Crystal record: TlIn3Ga4C6 (Pm)

TlIn3Ga4C6 was modelled from Al4C3 (R-3m) by replacing 62.5% of the Al by Ga in an ordered pattern, then replacing Al by In, then replacing 20% of the Ga by Tl in an ordered pattern.

Structure relaxed by r2SCAN in the program VASP. Relaxed separately: PBEsol (VASP) and the machine-learned potential PET-MAD-S 1.6.

Computing times, on virtual CPUs of a shared Intel Xeon server
Method | k-points | One run
r2SCAN (VASP) | 10×6×4 | not given
r2SCAN (GPAW) | 10×6×4 | 7.1 min on 8 CPUs
PBEsol (VASP) | 10×6×4 | not given
OFR2 (VASP) | 10×6×4 | not given
PET-MAD-S 1.6 | n/a | under 1 s on 1 CPU
One run is the wall time to compute the 14-atom cell from scratch, at fixed geometry with those k-points, plus any analysis of its bands, orbitals and charges, which differs between methods.

A machine-learned potential finds that this structure, once disturbed, distorts and gains at least 16 meV per atom. The formation energy's elemental references include diamond-cubic C. The density of states is a broadened average over interpolated bands, and can be 20% or more from the value at the Fermi level itself.

The crystal is monoclinic (Pm). Its primitive cell in POSCAR format:
TlIn3Ga4C6
1.0
3.5059 0 0
0 -6.5393 0.1907
0 2.464 -9.5118
C In Tl Ga
6 3 1 4
Direct
0 0.9721 0.0065
0.5 0.4225 0.0003
0 0.7517 0.3463
0.5 0.2952 0.326
0 0.2325 0.6741
0.5 0.7424 0.6798
0 0.8849 0.6165
0.5 0.4038 0.6406
0 0.6871 0.104
0 0.1112 0.3675
0.5 0.6065 0.3599
0.5 0.2067 0.1141
0 0.3149 0.8813
0.5 0.8685 0.8831

Formation energy (eV/atom): r2SCAN gives 0.811, PBEsol gives 0.901, PET-MAD-S 1.6 gives 0.818
Volume per atom (Å³): r2SCAN gives 15.46, PBEsol gives 15.17, PET-MAD-S 1.6 gives 15.45
Density of states within 0.4 eV of E_F (states/eV per atom): r2SCAN gives 0.06, PBEsol gives 0.09

It has no band gap in r2SCAN.

At 0 K, PET-MAD-S 1.6 finds it unstable, with imaginary vibration at the zone centre (down to 51i cm⁻¹). In r2SCAN it is unstable against its elements.